Relaxed structures: NbMo2Al8

The outermost plane of Al on both faces of a (100) film of NbMo2Al8 was replaced by Ti, Co or Cu. The film has 33 atoms in its cell. They relaxed, at the in-plane lattice that an earlier step gave it.

A (100) film of NbMo2Al8, about 14 Å thick (on the ordered crystal's own axes), relaxed in PBEsol:
33
Lattice="3.6654 0 0 0 10.0091 0 0 0 26.2436" pbc="T T F"
Al 0 8.501 6.623
Al 1.833 6.654 7.021
Al 0 4.656 7.556
Al 0 1.004 7.887
Mo 1.833 2.8 7.95
Nb 1.833 9.086 8.489
Al 0 7.2 9.077
Mo 1.833 5.409 9.441
Al 0 3.349 9.889
Al 1.833 1.477 10.233
Al 0 9.589 10.593
Al 1.833 7.689 11.071
Al 0 5.746 11.466
Al 1.833 3.829 11.967
Mo 0 1.78 12.258
Al 1.833 0.056 12.705
Nb 0 8.176 13.122
Al 1.833 6.287 13.538
Mo 0 4.562 13.986
Al 1.833 2.514 14.277
Al 0 0.596 14.777
Al 1.833 8.663 15.172
Al 0 6.762 15.65
Al 1.833 4.866 16.01
Al 0 2.994 16.354
Mo 1.833 0.933 16.803
Al 0 9.152 17.166
Nb 1.833 7.265 17.755
Mo 1.833 3.542 18.294
Al 0 5.338 18.357
Al 0 1.686 18.687
Al 1.833 9.697 19.222
Al 0 7.85 19.62

A (100) film of NbMo2Al8, about 14 Å thick (on the ordered crystal's own axes), relaxed in r2SCAN:
33
Lattice="3.6654 0 0 0 10.0091 0 0 0 26.2436" pbc="T T F"
Al 0 8.49 6.626
Al 1.833 6.654 7.021
Al 0 4.665 7.55
Al 0 0.999 7.942
Mo 1.833 2.792 7.906
Nb 1.833 9.078 8.485
Al 0 7.198 9.085
Mo 1.833 5.41 9.44
Al 0 3.349 9.868
Al 1.833 1.485 10.228
Al 0 9.588 10.596
Al 1.833 7.687 11.073
Al 0 5.742 11.471
Al 1.833 3.827 11.961
Mo 0 1.778 12.249
Al 1.833 0.059 12.704
Nb 0 8.176 13.122
Al 1.833 6.284 13.54
Mo 0 4.564 13.995
Al 1.833 2.515 14.283
Al 0 0.6 14.773
Al 1.833 8.665 15.17
Al 0 6.764 15.648
Al 1.833 4.857 16.015
Al 0 2.994 16.375
Mo 1.833 0.932 16.804
Al 0 9.153 17.158
Nb 1.833 7.273 17.759
Mo 1.833 3.551 18.338
Al 0 5.344 18.302
Al 0 1.677 18.694
Al 1.833 9.698 19.222
Al 0 7.862 19.618

A (100) film of NbMo2Al8, about 14 Å thick (on the ordered crystal's own axes), with Ti for the outermost Al, relaxed in PBEsol:
33
Lattice="3.6654 0 0 0 10.0091 0 0 0 25.9964" pbc="T T F"
Ti 0 8.617 6.373
Al 1.833 6.667 6.725
Al 0 4.721 7.412
Al 0 1.044 7.813
Mo 1.833 2.857 7.842
Nb 1.833 9.096 8.344
Al 0 7.155 8.739
Mo 1.833 5.399 9.344
Al 0 3.383 9.767
Al 1.833 1.499 10.114
Al 0 9.576 10.474
Al 1.833 7.675 10.906
Al 0 5.773 11.32
Al 1.833 3.845 11.843
Mo 0 1.8 12.137
Al 1.833 0.055 12.577
Nb 0 8.176 12.998
Al 1.833 6.287 13.419
Mo 0 4.542 13.859
Al 1.833 2.497 14.153
Al 0 0.57 14.676
Al 1.833 8.677 15.09
Al 0 6.776 15.522
Al 1.833 4.843 15.882
Al 0 2.959 16.23
Mo 1.833 0.944 16.652
Al 0 9.197 17.257
Nb 1.833 7.256 17.653
Mo 1.833 3.486 18.154
Al 0 5.298 18.184
Al 0 1.621 18.584
Al 1.833 9.685 19.271
Ti 0 7.734 19.624

A (100) film of NbMo2Al8, about 14 Å thick (on the ordered crystal's own axes), with Ti for the outermost Al, relaxed in r2SCAN:
33
Lattice="3.6654 0 0 0 10.0091 0 0 0 25.9964" pbc="T T F"
Ti 0 8.601 6.333
Al 1.833 6.653 6.724
Al 0 4.727 7.413
Al 0 1.037 7.832
Mo 1.833 2.846 7.807
Nb 1.833 9.091 8.332
Al 0 7.156 8.738
Mo 1.833 5.405 9.344
Al 0 3.386 9.751
Al 1.833 1.506 10.106
Al 0 9.577 10.469
Al 1.833 7.677 10.905
Al 0 5.774 11.321
Al 1.833 3.846 11.836
Mo 0 1.803 12.13
Al 1.833 0.058 12.573
Nb 0 8.176 12.998
Al 1.833 6.284 13.423
Mo 0 4.539 13.866
Al 1.833 2.496 14.16
Al 0 0.568 14.676
Al 1.833 8.675 15.091
Al 0 6.774 15.527
Al 1.833 4.836 15.89
Al 0 2.956 16.246
Mo 1.833 0.937 16.652
Al 0 9.196 17.259
Nb 1.833 7.261 17.665
Mo 1.833 3.496 18.189
Al 0 5.305 18.164
Al 0 1.615 18.584
Al 1.833 9.698 19.273
Ti 0 7.751 19.663

A (100) film of NbMo2Al8, about 14 Å thick (on the ordered crystal's own axes), with Co for the outermost Al, spin-polarized, relaxed in PBEsol:
33
Lattice="3.6654 0 0 0 10.0091 0 0 0 25.9964" pbc="T T F"
Al 1.833 6.819 6.739
Co 0 8.485 6.828
Al 0 4.718 7.406
Al 0 0.989 7.535
Mo 1.833 2.836 7.827
Nb 1.833 9.133 8.355
Al 0 7.152 8.824
Mo 1.833 5.38 9.32
Al 0 3.357 9.742
Al 1.833 1.486 10.086
Al 0 9.598 10.487
Al 1.833 7.687 10.902
Al 0 5.762 11.313
Al 1.833 3.84 11.838
Mo 0 1.813 12.143
Al 1.833 0.066 12.584
Nb 0 8.176 12.998
Al 1.833 6.276 13.412
Mo 0 4.529 13.854
Al 1.833 2.503 14.159
Al 0 0.58 14.683
Al 1.833 8.665 15.095
Al 0 6.754 15.51
Al 1.833 4.857 15.911
Al 0 2.985 16.254
Mo 1.833 0.962 16.676
Al 0 9.199 17.172
Nb 1.833 7.219 17.641
Mo 1.833 3.506 18.169
Al 0 5.354 18.461
Al 0 1.624 18.59
Co 0 7.866 19.168
Al 1.833 9.533 19.257

A (100) film of NbMo2Al8, about 14 Å thick (on the ordered crystal's own axes), with Cu for the outermost Al, relaxed in PBEsol:
33
Lattice="3.6654 0 0 0 10.0091 0 0 0 25.9964" pbc="T T F"
Cu 0 8.473 6.611
Al 1.833 6.784 6.749
Al 0 4.757 7.346
Al 0 0.97 7.738
Mo 1.833 2.867 7.844
Nb 1.833 9.103 8.437
Al 0 7.183 8.828
Mo 1.833 5.396 9.294
Al 0 3.379 9.737
Al 1.833 1.472 10.09
Al 0 9.61 10.494
Al 1.833 7.699 10.903
Al 0 5.774 11.304
Al 1.833 3.839 11.829
Mo 0 1.831 12.166
Al 1.833 0.073 12.589
Nb 0 8.176 12.998
Al 1.833 6.27 13.408
Mo 0 4.511 13.83
Al 1.833 2.503 14.167
Al 0 0.569 14.692
Al 1.833 8.653 15.093
Al 0 6.742 15.502
Al 1.833 4.871 15.906
Al 0 2.963 16.26
Mo 1.833 0.946 16.703
Al 0 9.169 17.168
Nb 1.833 7.248 17.559
Mo 1.833 3.475 18.153
Al 0 5.372 18.259
Al 0 1.586 18.65
Al 1.833 9.568 19.248
Cu 0 7.879 19.386

A (100) film of NbMo2Al8, about 14 Å thick (on the ordered crystal's own axes), with Cu for the outermost Al, relaxed in r2SCAN:
33
Lattice="3.6654 0 0 0 10.0091 0 0 0 25.9964" pbc="T T F"
Cu 0 8.447 6.576
Al 1.833 6.769 6.742
Al 0 4.765 7.35
Al 0 0.964 7.745
Mo 1.833 2.852 7.803
Nb 1.833 9.099 8.426
Al 0 7.185 8.823
Mo 1.833 5.405 9.298
Al 0 3.384 9.713
Al 1.833 1.48 10.079
Al 0 9.612 10.495
Al 1.833 7.699 10.903
Al 0 5.775 11.305
Al 1.833 3.843 11.82
Mo 0 1.841 12.16
Al 1.833 0.078 12.584
Nb 0 8.176 12.998
Al 1.833 6.264 13.413
Mo 0 4.501 13.836
Al 1.833 2.499 14.177
Al 0 0.567 14.692
Al 1.833 8.652 15.094
Al 0 6.74 15.502
Al 1.833 4.863 15.918
Al 0 2.959 16.284
Mo 1.833 0.938 16.699
Al 0 9.166 17.173
Nb 1.833 7.252 17.57
Mo 1.833 3.491 18.193
Al 0 5.379 18.252
Al 0 1.578 18.646
Al 1.833 9.582 19.254
Cu 0 7.905 19.421
